Relaxed structures: HfCuSn

The crystal structure of HfCuSn was changed from P63mc to P63/mmc or P-62m. The composition was held, and the atoms and the lattice relaxed within each structure's symmetry.

HfCuSn (P63mc), relaxed in r2SCAN (VASP):
{"group": "P6_3mc", "cell": {"a": 4.444, "c": 6.422}, "sites": [["Cu", "2b", "1/3", "2/3", 0.1835], ["Hf", "2a", 0, 0, 0.499], ["Sn", "2b", "1/3", "2/3", 0.7545]]}

HfCuSn (P63mc), relaxed in PBEsol (VASP):
{"group": "P6_3mc", "cell": {"a": 4.422, "c": 6.342}, "sites": [["Cu", "2b", "1/3", "2/3", 0.1887], ["Hf", "2a", 0, 0, 0.496], ["Sn", "2b", "1/3", "2/3", 0.7523]]}

HfCuSn (P-62m), relaxed in PBEsol (VASP):
{"group": "P-62m", "cell": {"a": 6.431, "c": 4.537}, "sites": [["Cu", "3g", 0, 0.773, 0.5], ["Hf", "3f", 0, 0.4853, 0], ["Sn", "1a", 0, 0, 0], ["Sn", "2d", "1/3", "2/3", 0.5]]}
